Relaxed structures: Ti2TaAl3

In Ti2TaAl3, a fraction x of the Ta atoms was replaced by W. Every composition used one cell of 12 atoms with 2 of these sites, and the atoms and the lattice relaxed.

Ti2TaAl3 (P2/m), relaxed in r2SCAN (our DFT code):
{"group": "P2/m", "cell": {"a": 3.981, "b": 4.08, "c": 6.289, "beta": 108.41}, "sites": [["Al", "1e", 0.5, 0.5, 0], ["Al", "2n", 0.1674, 0.5, 0.3348], ["Ta", "1a", 0, 0, 0], ["Ti", "2m", 0.3341, 0, 0.6683]]}

Ti2TaAl3 (P2/m), relaxed in PBEsol (our DFT code):
{"group": "P2/m", "cell": {"a": 3.963, "b": 4.059, "c": 6.254, "beta": 108.41}, "sites": [["Al", "1e", 0.5, 0.5, 0], ["Al", "2n", 0.1676, 0.5, 0.3352], ["Ta", "1a", 0, 0, 0], ["Ti", "2m", 0.3343, 0, 0.6684]]}

Ti2TaAl3 (P2/m), relaxed in AM05 (VASP):
{"group": "P2/m", "cell": {"a": 3.963, "b": 4.056, "c": 6.255, "beta": 108.41}, "sites": [["Al", "1e", 0.5, 0.5, 0], ["Al", "2n", 0.1675, 0.5, 0.335], ["Ta", "1a", 0, 0, 0], ["Ti", "2m", 0.3343, 0, 0.6685]]}

Ti2TaAl3 (P2/m), relaxed in TM (VASP):
{"group": "P2/m", "cell": {"a": 3.975, "b": 4.057, "c": 6.276, "beta": 108.4}, "sites": [["Al", "1e", 0.5, 0.5, 0], ["Al", "2n", 0.1674, 0.5, 0.3347], ["Ta", "1a", 0, 0, 0], ["Ti", "2m", 0.3341, 0, 0.6681]]}

Ti2TaAl3 (P2/m), relaxed in r2SCAN+SOC (our DFT code):
{"group": "P2/m", "cell": {"a": 3.982, "b": 4.08, "c": 6.285, "beta": 108.42}, "sites": [["Al", "1e", 0.5, 0.5, 0], ["Al", "2n", 0.1674, 0.5, 0.3347], ["Ta", "1a", 0, 0, 0], ["Ti", "2m", 0.3342, 0, 0.6683]]}

Ti2TaAl3 (P2/m), relaxed in HSE06 (our DFT code):
{"group": "P2/m", "cell": {"a": 3.981, "b": 4.084, "c": 6.282, "beta": 108.46}, "sites": [["Al", "1e", 0.5, 0.5, 0], ["Al", "2n", 0.1672, 0.5, 0.3346], ["Ta", "1a", 0, 0, 0], ["Ti", "2m", 0.3339, 0, 0.6673]]}

Ti2TaAl3 (P2/m), relaxed in HSE12s+SOC (our DFT code):
{"group": "P2/m", "cell": {"a": 3.978, "b": 4.089, "c": 6.275, "beta": 108.46}, "sites": [["Al", "1e", 0.5, 0.5, 0], ["Al", "2n", 0.167, 0.5, 0.3342], ["Ta", "1a", 0, 0, 0], ["Ti", "2m", 0.3336, 0, 0.6667]]}

Ti4TaWAl6 (C2/m), relaxed in PBEsol (our DFT code):
{"group": "C2/m", "cell": {"a": 7.883, "b": 8.153, "c": 6.168, "beta": 108.64}, "sites": [["Al", "4e", 0.25, 0.25, 0], ["Al", "8j", "1/12", 0.2497, 0.3334], ["Ta", "2b", 0, 0.5, 0], ["Ti", "4i", 0.1653, 0, 0.6731], ["Ti", "4i", 0.1712, 0.5, 0.6729], ["W", "2a", 0, 0, 0]]}

Ti4TaWAl6 (C2/m), relaxed in AM05 (VASP):
{"group": "C2/m", "cell": {"a": 7.875, "b": 8.152, "c": 6.164, "beta": 108.63}, "sites": [["Al", "4e", 0.25, 0.25, 0], ["Al", "8j", 0.0833, 0.2496, 0.3331], ["Ta", "2b", 0, 0.5, 0], ["Ti", "4i", 0.1652, 0, 0.6734], ["Ti", "4i", 0.1714, 0.5, 0.673], ["W", "2a", 0, 0, 0]]}

Ti4TaWAl6 (C2/m), relaxed in TM (VASP):
{"group": "C2/m", "cell": {"a": 7.925, "b": 8.119, "c": 6.195, "beta": 108.66}, "sites": [["Al", "4e", 0.25, 0.25, 0], ["Al", "8j", 0.0833, 0.2496, 0.333], ["Ta", "2b", 0, 0.5, 0], ["Ti", "4i", 0.1655, 0, 0.6723], ["Ti", "4i", 0.1704, 0.5, 0.6721], ["W", "2a", 0, 0, 0]]}

Ti4TaWAl6 (C2/m), relaxed in r2SCAN+SOC (our DFT code):
{"group": "C2/m", "cell": {"a": 7.941, "b": 8.161, "c": 6.206, "beta": 108.65}, "sites": [["Al", "4e", 0.25, 0.25, 0], ["Al", "8j", 0.0832, 0.2498, 0.333], ["Ta", "2b", 0, 0.5, 0], ["Ti", "4i", 0.1653, 0, 0.6726], ["Ti", "4i", 0.171, 0.5, 0.6726], ["W", "2a", 0, 0, 0]]}

Ti4TaWAl6 (C2/m), relaxed in HSE06 (our DFT code):
{"group": "C2/m", "cell": {"a": 7.946, "b": 8.143, "c": 6.204, "beta": 108.61}, "sites": [["Al", "4e", 0.25, 0.25, 0], ["Al", "8j", 0.0832, 0.2497, 0.3327], ["Ta", "2b", 0, 0.5, 0], ["Ti", "4i", 0.1649, 0, 0.6715], ["Ti", "4i", 0.171, 0.5, 0.6719], ["W", "2a", 0, 0, 0]]}

Ti4TaWAl6 (C2/m), relaxed in HSE12s+SOC (our DFT code):
{"group": "C2/m", "cell": {"a": 7.924, "b": 8.148, "c": 6.21, "beta": 108.51}, "sites": [["Al", "4e", 0.25, 0.25, 0], ["Al", "8j", 0.0831, 0.2497, 0.3323], ["Ta", "2b", 0, 0.5, 0], ["Ti", "4i", 0.1649, 0, 0.671], ["Ti", "4i", 0.1709, 0.5, 0.6713], ["W", "2a", 0, 0, 0]]}

Ti2WAl3 (P2/m), relaxed in AM05 (VASP):
{"group": "P2/m", "cell": {"a": 4.05, "b": 4.182, "c": 5.8, "beta": 110.42}, "sites": [["Al", "1e", 0.5, 0.5, 0], ["Al", "2n", 0.1644, 0.5, 0.3288], ["Ti", "2m", 0.3391, 0, 0.6784], ["W", "1a", 0, 0, 0]]}

Ti2WAl3 (P2/m), relaxed in r2SCAN+SOC (our DFT code):
{"group": "P2/m", "cell": {"a": 4.048, "b": 4.185, "c": 5.888, "beta": 110.09}, "sites": [["Al", "1e", 0.5, 0.5, 0], ["Al", "2n", 0.1642, 0.5, 0.3284], ["Ti", "2m", 0.3387, 0, 0.6775], ["W", "1a", 0, 0, 0]]}

Ti2WAl3 (P2/m), relaxed in HSE12s+SOC (our DFT code):
{"group": "P2/m", "cell": {"a": 3.954, "b": 4.15, "c": 6.034, "beta": 109.1}, "sites": [["Al", "1e", 0.5, 0.5, 0], ["Al", "2n", 0.1635, 0.5, 0.3271], ["Ti", "2m", 0.3383, 0, 0.6764], ["W", "1a", 0, 0, 0]]}
